Relaxed structures: RbKMnF4

Biaxial strain was applied to RbKMnF4 in the (100) plane. Positive strain is tensile. The atoms and the rest of the lattice relaxed, so that the only stress is the imposed one.

RbKMnF4 (I4mm), -1.5% biaxial strain in the (100) plane, spin-polarized, relaxed in PBE (GPAW):
{"group": "Imm2", "cell": {"a": 4.223, "b": 4.335, "c": 13.509}, "sites": [["F", "2a", 0, 0, 0.0038], ["F", "2a", 0, 0, 0.5029], ["F", "2b", 0, 0.5, 0.1551], ["F", "2b", 0, 0.5, 0.8417], ["K", "2b", 0, 0.5, 0.6439], ["Mn", "2b", 0, 0.5, 0.9997], ["Rb", "2b", 0, 0.5, 0.3528]]}

RbKMnF4 (I4mm), +1.5% biaxial strain in the (100) plane, spin-polarized, relaxed in PBE (GPAW):
{"group": "Imm2", "cell": {"a": 4.247, "b": 4.352, "c": 13.921}, "sites": [["F", "2a", 0, 0, 0.4971], ["F", "2a", 0, 0, 0.9963], ["F", "2b", 0, 0.5, 0.1548], ["F", "2b", 0, 0.5, 0.8469], ["K", "2b", 0, 0.5, 0.3571], ["Mn", "2b", 0, 0.5, 0.9998], ["Rb", "2b", 0, 0.5, 0.648]]}

RbKMnF4 (I4mm), +3% biaxial strain in the (100) plane, spin-polarized, relaxed in PBE (GPAW):
{"group": "Imm2", "cell": {"a": 4.214, "b": 4.416, "c": 14.126}, "sites": [["F", "2a", 0, 0, 0.1526], ["F", "2a", 0, 0, 0.8481], ["F", "2b", 0, 0.5, 0.4972], ["F", "2b", 0, 0.5, 0.9959], ["K", "2a", 0, 0, 0.3586], ["Mn", "2a", 0, 0, 0.9995], ["Rb", "2a", 0, 0, 0.6481]]}

RbKMnF4 (I4mm), +3% biaxial strain in the (100) plane, other dimensions held, spin-polarized, relaxed in PBE (GPAW):
{"group": "Imm2", "cell": {"a": 4.287, "b": 4.416, "c": 14.126}, "sites": [["F", "2a", 0, 0, 0.4968], ["F", "2a", 0, 0, 0.9961], ["F", "2b", 0, 0.5, 0.1514], ["F", "2b", 0, 0.5, 0.8487], ["K", "2b", 0, 0.5, 0.3603], ["Mn", "2b", 0, 0.5, 0.9993], ["Rb", "2b", 0, 0.5, 0.6474]]}
